Crystal record: FeNi7 (Fm-3m)

This crystal was built from Ni (Fm-3m) by replacing 12.5% of the Ni by Pt in an ordered pattern, then replacing Pt by Fe.

We optimised the atoms and lattice with plane-wave PBE in Quantum ESPRESSO, keeping the symmetry. For comparison we relaxed it with the machine-learned potential MACE-MPA-0 and PBEsol (VASP).

Computing times, on virtual CPUs of a shared server
Method | k-points | One run
PBE (Quantum ESPRESSO) | 9×9×9 | 2.4 min on 8 CPUs
PBEsol (VASP) | 9×9×9 | not given
MACE-MPA-0 | n/a | under 1 s on 1 CPU
One run is the wall time to compute the 8-atom cell from scratch, at fixed geometry with those k-points, plus any analysis of its bands, orbitals and charges, which differs between methods.

The density of states is a broadened average over interpolated bands, and can be 20% or more from the value at the Fermi level itself. The spins were started parallel, and another order may lie lower.

The crystal is cubic (Fm-3m). Its primitive cell in JSON:
{"lattice_angstrom": [[0.0, 3.5289, 3.5289], [3.5289, 0.0, 3.5289], [3.5289, 3.5289, 0.0]], "species": ["Fe", "Ni", "Ni", "Ni", "Ni", "Ni", "Ni", "Ni"], "fractional": [[0.0, 0.0, 0.0], [0.0, 0.0, 0.5], [0.0, 0.5, 0.0], [0.0, 0.5, 0.5], [0.5, 0.0, 0.0], [0.5, 0.0, 0.5], [0.5, 0.5, 0.0], [0.5, 0.5, 0.5]]}

At 0 K, MACE-MPA-0 finds no imaginary vibration in a supercell of 64 atoms.

Property | PBE | MACE-MPA-0 | PBEsol
Formation energy (eV/atom) | −0.039 | −0.028 | −0.031
Spin moment per atom (μB) | 0.90 | n/a | 0.87
Volume per atom (Å³) | 10.99 | 11.03 | 10.49
Bulk modulus (GPa) | n/a | 207 | n/a
Density of states at E_F (states/eV per atom) | 1.23 | n/a | 1.22

It has no band gap in PBE, and the states at the Fermi level are mainly Ni d.